Relaxed structures: Pb3CdSSe3

In Pb3CdSSe3, every Pb atom was replaced by Zn, Sn or Hg. Each began in the structure of Pb3CdSSe3, and the atoms and the lattice relaxed within its symmetry.

Pb3CdSSe3 (R3m), relaxed in r2SCAN:
{"group": "R3m", "cell": {"a": 4.239, "c": 41.632}, "sites": [["Cd", "3a", 0, 0, 0.0023], ["Pb", "3a", 0, 0, 0.2543], ["Pb", "3a", 0, 0, 0.4994], ["Pb", "3a", 0, 0, 0.7444], ["S", "3a", 0, 0, 0.3692], ["Se", "3a", 0, 0, 0.1216], ["Se", "3a", 0, 0, 0.6322], ["Se", "3a", 0, 0, 0.8767]]}

Pb3CdSSe3 (R3m), relaxed in PBEsol:
{"group": "R3m", "cell": {"a": 4.194, "c": 41.047}, "sites": [["Cd", "3a", 0, 0, 0.9976], ["Pb", "3a", 0, 0, 0.2558], ["Pb", "3a", 0, 0, 0.5007], ["Pb", "3a", 0, 0, 0.7456], ["S", "3a", 0, 0, 0.631], ["Se", "3a", 0, 0, 0.1233], ["Se", "3a", 0, 0, 0.3675], ["Se", "3a", 0, 0, 0.8785]]}

Zn3CdSSe3 (R3m), unstable to distortion according to a learned potential, relaxed in r2SCAN:
{"group": "R3m", "cell": {"a": 3.774, "c": 37.243}, "sites": [["Cd", "3a", 0, 0, 0.9975], ["S", "3a", 0, 0, 0.6203], ["Se", "3a", 0, 0, 0.1263], ["Se", "3a", 0, 0, 0.3783], ["Se", "3a", 0, 0, 0.8753], ["Zn", "3a", 0, 0, 0.2499], ["Zn", "3a", 0, 0, 0.5009], ["Zn", "3a", 0, 0, 0.7516]]}

Zn3CdSSe3 (R3m), unstable to distortion according to a learned potential, relaxed in PBEsol:
{"group": "R3m", "cell": {"a": 3.734, "c": 37.011}, "sites": [["Cd", "3a", 0, 0, 0.0027], ["S", "3a", 0, 0, 0.38], ["Se", "3a", 0, 0, 0.1249], ["Se", "3a", 0, 0, 0.6218], ["Se", "3a", 0, 0, 0.8738], ["Zn", "3a", 0, 0, 0.2484], ["Zn", "3a", 0, 0, 0.4988], ["Zn", "3a", 0, 0, 0.7497]]}

Hg3CdSSe3 (R3m), unstable to distortion according to a learned potential, relaxed in PBEsol:
{"group": "R3m", "cell": {"a": 3.956, "c": 39.048}, "sites": [["Cd", "3a", 0, 0, 0.9971], ["Hg", "3a", 0, 0, 0.2524], ["Hg", "3a", 0, 0, 0.5009], ["Hg", "3a", 0, 0, 0.7488], ["S", "3a", 0, 0, 0.6264], ["Se", "3a", 0, 0, 0.1249], ["Se", "3a", 0, 0, 0.3726], ["Se", "3a", 0, 0, 0.8768]]}

Sn3CdSSe3 (R3m), held on the lattice of Pb3CdSSe3, relaxed in r2SCAN:
{"group": "R3m", "cell": {"a": 4.238, "c": 41.632}, "sites": [["Cd", "3a", 0, 0, 0.992], ["S", "3a", 0, 0, 0.6342], ["Se", "3a", 0, 0, 0.1272], ["Se", "3a", 0, 0, 0.3734], ["Se", "3a", 0, 0, 0.8812], ["Sn", "3a", 0, 0, 0.2513], ["Sn", "3a", 0, 0, 0.4971], ["Sn", "3a", 0, 0, 0.7435]]}

Sn3CdSSe3 (R3m), held on the lattice of Pb3CdSSe3, relaxed in PBEsol:
{"group": "R3m", "cell": {"a": 4.193, "c": 41.051}, "sites": [["Cd", "3a", 0, 0, 0.9945], ["S", "3a", 0, 0, 0.6318], ["Se", "3a", 0, 0, 0.1256], ["Se", "3a", 0, 0, 0.3715], ["Se", "3a", 0, 0, 0.8797], ["Sn", "3a", 0, 0, 0.2531], ["Sn", "3a", 0, 0, 0.4989], ["Sn", "3a", 0, 0, 0.745]]}
